Crystal record: LiLaAg2 (R-3m)

LiLaAg2 was derived from MgLaAg2 (R-3m) by replacing Mg by Li.

How was it computed?
Structure relaxed by r2SCAN in our DFT code. Also run on that structure: RPA@r2SCAN (VASP). Relaxed separately: the hybrid HSE06 (our DFT code) and PBEsol (our DFT code).

Computing times, on virtual CPUs of a shared AMD EPYC server
Method | k-points | One run
r2SCAN (our DFT code) | 9×9×9 | 32 s on 1 CPU
r2SCAN (VASP) | 9×9×9 | not given
PBEsol (our DFT code) | 9×9×9 | 20 s on 1 CPU
mBEEF (VASP) | 9×9×9 | not given
TPSS (VASP) | 9×9×9 | not given
HSE06 (our DFT code) | 7×7×7 | 36 s on 4 CPUs
RPA@r2SCAN (VASP) | n/a | not given
One run is the wall time to compute the 4-atom cell from scratch, at fixed geometry with those k-points, plus any analysis of its bands, orbitals and charges, which differs between methods. The RPA's time for a cell covers about twenty starts of its program, on the primitive cell and several k-meshes, which count as one run.

The RPA's numerical error is about 5 meV per atom in a crystal with a clear gap and 15 in one without, or at times three times that, so it doesn't resolve smaller differences. HSE06 tends to make a metal's bands too wide and its moments too large, so a GGA is often nearer to measurement. The density of states is a broadened average over interpolated bands, and can be 20% or more from the value at the Fermi level itself.

What does the calculation predict?
Property | r2SCAN | HSE06 | PBEsol | RPA@r2SCAN
Formation energy (eV/atom) | −0.225 | −0.234 | −0.207 | −0.182
Volume per atom (Å³) | 23.32 | 23.76 | 22.38 | n/a
Bulk modulus (GPa) | n/a | 46 | 54 | n/a
Density of states at E_F (states/eV per atom) | 0.68 | 0.57 | 0.69 | n/a
Shear modulus (GPa) | n/a | 17 | 21 | n/a
Debye temperature from elasticity (K) | n/a | 191 | 210 | n/a
Highest phonon at Γ (cm⁻¹) | 350 | 341 | 368 | n/a

It has no band gap in r2SCAN. It has none in HSE06 either.

What is known of its stability?
At 0 K, r2SCAN finds no imaginary vibration at the zone centre.

Where are the atoms?
The crystal is trigonal (R-3m). Its primitive cell in JSON:
{"lattice_angstrom": [[2.3238, 1.3417, 4.9859], [-2.3238, 1.3417, 4.9859], [0.0, -2.6833, 4.9859]], "species": ["Li", "Ag", "Ag", "La"], "fractional": [[0.5, 0.5, 0.5], [0.2098, 0.2098, 0.2098], [0.7902, 0.7902, 0.7902], [0.0, 0.0, 0.0]]}